Orthorhombic TaMnFe from first principles

This crystal was derived from NbMnFe (Imma) by replacing Nb by Ta.

The geometry is from r2SCAN (VASP, 500 eV cutoff) under symmetry constraints. Values from PBEsol (VASP) and the machine-learned potential PET-OMat-S follow a separate relaxation.

Computing times, on virtual CPUs of a shared Intel Xeon server
Method | k-points | One run
r2SCAN (VASP) | 10×10×10 | not given
r2SCAN (GPAW) | 10×10×10 | 5.1 min on 8 CPUs
PBEsol (VASP) | 10×10×10 | not given
v2-sregTM (VASP) | 10×10×10 | not given
PET-OMat-S | n/a | under 1 s on 1 CPU
One run is the wall time to compute the 6-atom cell from scratch, at fixed geometry with those k-points, plus any analysis of its bands, orbitals and charges, which differs between methods.

The properties listed below are for a state with no moment on Fe or Mn. The formation energy's elemental references include antiferromagnetic fcc Mn. The density of states is a broadened average over interpolated bands, and can be 20% or more from the value at the Fermi level itself. The k-mesh alone can make changes of about 3% in the density of states, so its trend here is hardly resolved. A review of the runs doubts the formation energy from r2SCAN (VASP), as a missing or small moment may come from starting with too little spin, or none.

{"space_group": "Imma (No. 74)", "abc_angstrom": [4.668, 4.838, 6.714], "angles": [90, 90, 90], "sites": [["Mn", "4d", 0.25, 0.25, 0.75], ["Fe", "4a", 0, 0, 0], ["Ta", "4e", 0, 0.25, 0.378]]}

At 0 K, PET-OMat-S finds no imaginary vibration in a supercell of 48 atoms. In r2SCAN it is unstable against its elements.

Method | Formation energy (eV/atom) | Volume per atom (Å³) | Bulk modulus (GPa) | Density of states within 0.4 eV of E_F (states/eV per atom)
r2SCAN | 0.131 | 12.64 | n/a | 1.34
PBEsol | −0.255 | 12.46 | n/a | 1.41
PET-OMat-S | −0.231 | 12.95 | 192 | n/a

It has no band gap in r2SCAN, and the states at the Fermi level are mainly Fe d and Mn d.